Relaxed structures: Hf4Zr4C3N5

One point defect at a time was put into Hf4Zr4C3N5: C vacancy (next to 3 Hf and 3 Zr); Zr vacancy (site 2 of 4); Hf vacancy (site 4 of 4). The perfect cell has 32 atoms. Its lattice was held, and the atoms relaxed.

Hf4Zr4C3N5 (P1), relaxed in PBEsol:
32
Lattice="-5.3633 1.6154 0.0014 0 6.4615 0 -3.41 -1.6154 -11.0272" pbc="T T T"
Hf -8.754 0 -11.015
Hf -8.754 3.231 -11.015
N -4.842 0 -10.362
N -4.842 3.231 -10.362
Hf -6.329 1.615 -9.641
Hf -6.329 4.846 -9.641
C -7.769 3.231 -8.989
C -7.769 6.462 -8.989
Zr -3.891 0 -8.263
Zr -3.891 3.23 -8.263
C -5.387 1.615 -7.578
C -5.387 4.846 -7.578
Hf -6.818 3.231 -6.908
Hf -6.818 6.462 -6.908
N -2.9 0 -6.18
N -2.9 3.23 -6.18
Zr -4.393 1.615 -5.51
Zr -4.393 4.846 -5.51
N -5.88 3.231 -4.824
N -5.88 6.462 -4.824
Hf -1.969 0 -4.13
Hf -1.969 3.23 -4.13
C -3.395 1.616 -3.45
C -3.395 4.846 -3.45
Zr -4.868 3.232 -2.764
Zr -4.868 6.462 -2.764
N -0.99 0 -2.055
N -0.99 3.231 -2.055
Zr -2.456 1.616 -1.387
Zr -2.456 4.846 -1.387
N -3.93 3.231 -0.664
N -3.93 6.461 -0.664

A neutral C vacancy (next to 3 Hf and 3 Zr) in Hf4Zr4C3N5 (P1), 32-atom cell, relaxed in PBEsol:
31
Lattice="-5.3633 1.6154 0.0014 0 6.4615 0 -3.41 -1.6154 -11.0272" pbc="T T T"
Hf -8.76 3.237 -10.992
Hf -3.41 4.841 -11.01
N -4.847 0.002 -10.369
N -4.859 3.23 -10.368
Hf -6.366 1.613 -9.713
Hf -6.322 4.848 -9.615
C -7.77 3.224 -8.981
C -7.776 6.467 -8.972
Zr -3.839 -0.037 -8.275
Zr -3.857 3.27 -8.302
C -5.385 4.847 -7.576
Hf -6.887 3.277 -6.883
Hf -6.868 6.413 -6.861
N -2.895 0.001 -6.181
N -2.884 3.232 -6.19
Zr -4.359 1.618 -5.462
Zr -4.392 4.844 -5.541
N -5.874 3.222 -4.82
N -5.871 6.468 -4.824
Hf -1.965 -0.003 -4.145
Hf -1.946 3.232 -4.126
C -3.397 1.613 -3.461
C -3.393 4.848 -3.446
Zr -4.885 6.459 -2.777
Zr -4.869 3.234 -2.75
N -0.984 -0.001 -2.064
N -0.989 3.231 -2.046
Zr -2.455 1.608 -1.403
Zr -2.438 4.852 -1.38
N -3.923 3.233 -0.655
N -3.931 6.459 -0.672

A neutral Zr vacancy (site 2 of 4) in Hf4Zr4C3N5 (P1), 32-atom cell, relaxed in PBEsol:
31
Lattice="-5.3633 1.6154 0.0014 0 6.4615 0 -3.41 -1.6154 -11.0272" pbc="T T T"
Hf -8.753 0.006 -11.001
Hf -8.745 3.224 -11.003
N -4.834 0.001 -10.369
N -4.835 3.23 -10.366
Hf -6.306 1.61 -9.614
Hf -6.312 4.851 -9.633
C -7.759 3.228 -8.987
C -7.759 6.465 -8.979
Zr -3.858 -0.018 -8.178
Zr -3.852 3.248 -8.202
C -5.354 1.607 -7.57
C -5.385 4.855 -7.643
Hf -6.725 3.257 -6.875
Hf -6.804 6.438 -6.85
N -2.837 0.079 -6.213
N -2.814 3.16 -6.205
Zr -4.394 1.622 -5.517
N -5.954 3.148 -4.774
N -5.971 6.538 -4.786
Hf -2.072 -0.022 -4.194
Hf -1.971 3.243 -4.2
C -3.429 1.626 -3.455
C -3.403 4.836 -3.371
Zr -4.911 3.252 -2.847
Zr -4.925 6.442 -2.829
N -0.994 -0.001 -2.052
N -0.997 3.229 -2.066
Zr -2.468 1.619 -1.413
Zr -2.453 4.843 -1.388
N -3.941 3.229 -0.675
N -3.939 6.463 -0.673

A neutral Hf vacancy (site 4 of 4) in Hf4Zr4C3N5 (P1), 32-atom cell, relaxed in PBEsol:
31
Lattice="-5.3633 1.6154 0.0014 0 6.4615 0 -3.41 -1.6154 -11.0272" pbc="T T T"
Hf -8.745 0.003 -11.017
Hf -8.731 3.227 -10.987
N -4.836 0.003 -10.362
N -4.831 3.229 -10.38
Hf -6.303 1.589 -9.57
Hf -6.294 4.872 -9.588
C -7.778 6.463 -9.086
C -7.737 3.229 -8.978
Zr -3.871 -0.012 -8.202
Zr -3.795 3.255 -8.214
C -5.319 1.674 -7.613
C -5.306 4.795 -7.599
Hf -6.799 3.23 -6.901
N -3.014 0.068 -6.141
N -3.001 3.153 -6.131
Zr -4.402 4.868 -5.557
Zr -4.491 1.585 -5.533
N -5.907 3.241 -4.839
N -5.86 6.453 -4.7
Hf -2.008 -0.02 -4.206
Hf -1.997 3.254 -4.231
C -3.406 4.845 -3.454
C -3.407 1.615 -3.449
Zr -4.897 3.235 -2.79
Zr -4.882 6.457 -2.753
N -0.995 -0.001 -2.058
N -0.996 3.23 -2.052
Zr -2.447 1.622 -1.398
Zr -2.44 4.839 -1.391
N -3.921 3.238 -0.681
N -3.912 6.455 -0.669
